Relaxed structures: Zr2PtCu

Films of Zr2PtCu with (110) faces were cut to different thicknesses. Each has the bulk's composition, and bare surfaces. The in-plane lattice was held at the bulk's, and all atoms relaxed.

The (110) surface of Zr2PtCu (P4/mmm), 4.7 Å film, relaxed in PBEsol (VASP):
8
Lattice="6.3793 0 0 0 4.6818 0 0 0 15.3418" pbc="T T F"
Zr 1.553 0 6.429
Zr 4.827 0 6.429
Pt 0 2.341 6.694
Cu 3.19 2.341 6.819
Cu 3.19 0 8.523
Pt 0 0 8.648
Zr 1.553 2.341 8.913
Zr 4.827 2.341 8.913

The (110) surface of Zr2PtCu (P4/mmm), 7.0 Å film, relaxed in PBEsol (VASP):
12
Lattice="6.3793 0 0 0 4.6818 0 0 0 17.6836" pbc="T T F"
Zr 1.586 0 6.526
Zr 4.793 0 6.526
Pt 0 2.341 6.61
Cu 3.19 2.341 6.639
Pt 0 0 8.842
Cu 3.19 0 8.842
Zr 1.622 2.341 8.842
Zr 4.758 2.341 8.842
Cu 3.19 2.341 11.044
Pt 0 2.341 11.074
Zr 1.586 0 11.157
Zr 4.793 0 11.157

The (110) surface of Zr2PtCu (P4/mmm), 9.4 Å film, relaxed in PBEsol (VASP):
16
Lattice="6.3793 0 0 0 4.6818 0 0 0 20.0254" pbc="T T F"
Zr 1.585 0 6.396
Zr 4.795 0 6.396
Pt 0 2.341 6.649
Cu 3.19 2.341 6.795
Pt 0 0 8.563
Cu 3.19 0 8.558
Zr 1.59 2.341 8.963
Zr 4.79 2.341 8.963
Zr 1.59 0 11.062
Zr 4.79 0 11.062
Pt 0 2.341 11.462
Cu 3.19 2.341 11.467
Cu 3.19 0 13.231
Pt 0 0 13.376
Zr 1.585 2.341 13.629
Zr 4.795 2.341 13.629
